Relaxed structures: Mg2SSe

Biaxial strain was applied to Mg2SSe in the (11-20) plane. Positive strain is tensile. Indices refer to the conventional cell of the ordered crystal (R-3m). On the cubic axes of the simpler crystal in which S and Se aren't told apart, (11-20) is of the type {110}. The atoms and the rest of the lattice relaxed, so that the only stress is the imposed one.

Mg2SSe (R-3m), -2.4% biaxial strain in the (11-20) plane, relaxed in PBEsol:
{"group": "C2/m", "cell": {"a": 6.354, "b": 3.815, "c": 6.357, "beta": 109.46}, "sites": [["Mg", "4i", 0.2477, 0.5, 0.2399], ["S", "2a", 0, 0, 0], ["Se", "2d", 0, 0.5, 0.5]]}

Mg2SSe (R-3m), -1.2% biaxial strain in the (11-20) plane, relaxed in PBEsol:
{"group": "C2/m", "cell": {"a": 6.433, "b": 3.786, "c": 6.435, "beta": 109.46}, "sites": [["Mg", "4i", 0.2472, 0.5, 0.24], ["S", "2a", 0, 0, 0], ["Se", "2d", 0, 0.5, 0.5]]}

Mg2SSe (R-3m), +1.2% biaxial strain in the (11-20) plane, relaxed in PBEsol:
{"group": "C2/m", "cell": {"a": 6.589, "b": 3.734, "c": 6.592, "beta": 109.46}, "sites": [["Mg", "4i", 0.2461, 0.5, 0.2402], ["S", "2a", 0, 0, 0], ["Se", "2d", 0, 0.5, 0.5]]}

Mg2SSe (R-3m), +2.4% biaxial strain in the (11-20) plane, relaxed in PBEsol:
{"group": "C2/m", "cell": {"a": 6.667, "b": 3.712, "c": 6.67, "beta": 109.46}, "sites": [["Mg", "4i", 0.2453, 0.5, 0.2403], ["S", "2a", 0, 0, 0], ["Se", "2d", 0, 0.5, 0.5]]}

Mg2SSe (R-3m), +2.4% biaxial strain in the (11-20) plane, other dimensions held, relaxed in PBEsol:
{"group": "C2/m", "cell": {"a": 6.667, "b": 3.759, "c": 6.67, "beta": 109.46}, "sites": [["Mg", "4i", 0.2458, 0.5, 0.2403], ["S", "2a", 0, 0, 0], ["Se", "2d", 0, 0.5, 0.5]]}
